Tetragonal PuOs2Ge2 from first principles

PuOs2Ge2 was derived from PuOs2Si2 (I4/mmm) by replacing Si by Ge.

How was it computed?
The geometry is from PBEsol (our DFT code, 420 eV cutoff) under symmetry constraints. Values from the hybrid HSE06 (our DFT code) follow a separate relaxation.

Computing times, on virtual CPUs of a shared AMD EPYC server
Method | k-points | One run
PBEsol (our DFT code) | 9×9×9 | 1.7 min on 1 CPU
mBEEF (VASP) | 9×9×9 | not given
r2SCAN (VASP) | 9×9×9 | not given
HSE06 (our DFT code) | 7×7×7 | 3.3 min on 16 CPUs
One run is the wall time to compute the 5-atom cell from scratch, at fixed geometry with those k-points, plus any analysis of its bands, orbitals and charges, which differs between methods.

In compounds of U, Np and Pu the orbital moment opposes the spin and is usually the larger, so a spin moment doesn't compare with a measured moment. Several 5f metals to which DFT gives moments, such as δ-Pu and UAl2, really have no magnetic order. Spin-orbit coupling is strong in a 5f shell, and a method leaves it out unless its name or settings say otherwise. Spin-orbit coupling splits 5f bands by about 1 eV, so the gaps, masses and densities of states of a method without it are rough. Energies that count from Pu use its fcc form with parallel spins, and not the stable α phase. PBEsol: Without a Hubbard U, the 5f levels lie too near the Fermi level, and PBEsol's volumes for magnetic 5f compounds are typically 4 to 5% below the measured ones. HSE06: A partly filled 5f shell can settle in one of several states, which need not be the lowest, nor the same in every cell. HSE06 tends to make a metal's bands too wide and its moments too large, so a GGA is often nearer to measurement. The density of states is a broadened average over interpolated bands, and can be 20% or more from the value at the Fermi level itself. Bulk PuOs2Ge2 was computed with parallel spins. At its relaxed geometry under PBEsol, the lower of two antiparallel starts ends about 55 meV per magnetic atom higher, and no other order was tried.

What does the calculation predict?
Property | PBEsol | HSE06
Formation energy (eV/atom) | −0.277 | n/a
Spin moment per atom (μB) | 1.02 | 1.06
Volume per atom (Å³) | 17.43 | 18.09
Density of states at E_F (states/eV per atom) | 1.98 | 0.41

It has no band gap in PBEsol, and the states at the Fermi level are mainly Pu f. It has none in HSE06 either.

What is known of its stability?
At 0 K, PBEsol finds no imaginary vibration at the zone centre.

Where are the atoms?
The crystal is tetragonal, I4/mmm (No. 139), with a = 4.144 Å, c = 10.152 Å. Its sites are Ge 4e (0, 0, 0.3770); Os 4d (0, 1/2, 1/4); Pu 2a (0, 0, 0).